Relaxed structures: MnFePtNi9

In MnFePtNi9, every Fe atom was replaced by Co, Ru or Pd. Each began in the structure of MnFePtNi9, and the atoms and the lattice relaxed within its symmetry.

MnFePtNi9 (P4mm), spin-polarized, relaxed in r2SCAN (VASP):
{"group": "P4mm", "cell": {"a": 3.569, "c": 10.687}, "sites": [["Fe", "1a", 0, 0, 0.3306], ["Mn", "1a", 0, 0, 0.0044], ["Ni", "1b", 0.5, 0.5, 0.0037], ["Ni", "1b", 0.5, 0.5, 0.3315], ["Ni", "1b", 0.5, 0.5, 0.6651], ["Ni", "2c", 0, 0.5, 0.1712], ["Ni", "2c", 0, 0.5, 0.4914], ["Ni", "2c", 0, 0.5, 0.8374], ["Pt", "1a", 0, 0, 0.6649]]}

MnPdPtNi9 (P4mm), spin-polarized, relaxed in r2SCAN (VASP):
{"group": "P4mm", "cell": {"a": 3.59, "c": 10.832}, "sites": [["Mn", "1a", 0, 0, 0.0009], ["Ni", "1b", 0.5, 0.5, 0], ["Ni", "1b", 0.5, 0.5, 0.3287], ["Ni", "1b", 0.5, 0.5, 0.6711], ["Ni", "2c", 0, 0.5, 0.1623], ["Ni", "2c", 0, 0.5, 0.4999], ["Ni", "2c", 0, 0.5, 0.8376], ["Pd", "1a", 0, 0, 0.3329], ["Pt", "1a", 0, 0, 0.6665]]}
